Crystal record: Y4CoPtPd (P2/m)

This crystal was derived from Y4Ir2Pd (R-3m) by replacing 50% of the Ir by Co in an ordered pattern, then replacing Ir by Pt.

Method
Our DFT code relaxed the cell in r2SCAN, with our DFT code's soft PAW datasets, plane waves to 500 eV, Gaussian smearing of 0.1 eV. A copy was also relaxed with the hybrid HSE06 (our DFT code) and PBEsol (our DFT code).

Computing times, on virtual CPUs of a shared AMD EPYC server
Method | k-points | One run
r2SCAN (our DFT code) | 7×4×4 | 74 s on 2 CPUs
PBEsol (our DFT code) | 7×4×4 | 83 s on 1 CPU
r2SCAN (our DFT code, second run) | 7×4×4 | 42 s on 2 CPUs
HSE06 (our DFT code) | 7×4×4 | 64 s on 8 CPUs
HSEsol+SOC (our DFT code) | 7×4×4 | 7.7 min on 16 CPUs
One run is the wall time to compute the 14-atom cell from scratch, at fixed geometry with those k-points, plus any analysis of its bands, orbitals and charges, which differs between methods.

The properties listed below are for a state with no moment on Co. HSE06 tends to make a metal's bands too wide and its moments too large, so a GGA is often nearer to measurement. The density of states is a broadened average over interpolated bands, and can be 20% or more from the value at the Fermi level itself.

Structure
The crystal is monoclinic (P2/m). Its primitive cell in extended XYZ format, in Å:
14
Lattice="-4.8206 0 0 0 -2.7994 7.8741 0 8.3827 -0.0055" pbc="T T T"
Y 0 -0.053 3.027
Y -2.41 4.236 2.967
Y -2.41 1.347 4.901
Y 0 5.636 4.841
Y -2.41 6.954 1.053
Y 0 2.82 1.02
Y 0 2.763 6.849
Y -2.41 -1.371 6.815
Pd 0 0 0
Pd -2.41 4.191 -0.003
Co 0 -0.005 5.932
Co 0 5.588 1.936
Pt -2.41 4.195 5.9
Pt -2.41 1.388 1.968

Properties
Property | r2SCAN | HSE06 | PBEsol
Formation energy (eV/atom) | −0.644 | −0.655 | −0.617
Volume per atom (Å³) | 22.72 | 22.73 | 22.03
Bulk modulus (GPa) | 85 | n/a | 88
Density of states within 0.4 eV of E_F (states/eV per atom) | 0.62 | 0.48 | 0.71
Shear modulus (GPa) | 32 | n/a | 31

It has no band gap in r2SCAN. It has none in HSE06 or HSEsol+SOC either. GAM in the program VASP disagrees on the formation energy, giving −0.286 eV/atom.

Stability
At 0 K, PBEsol finds no imaginary vibration at the zone centre.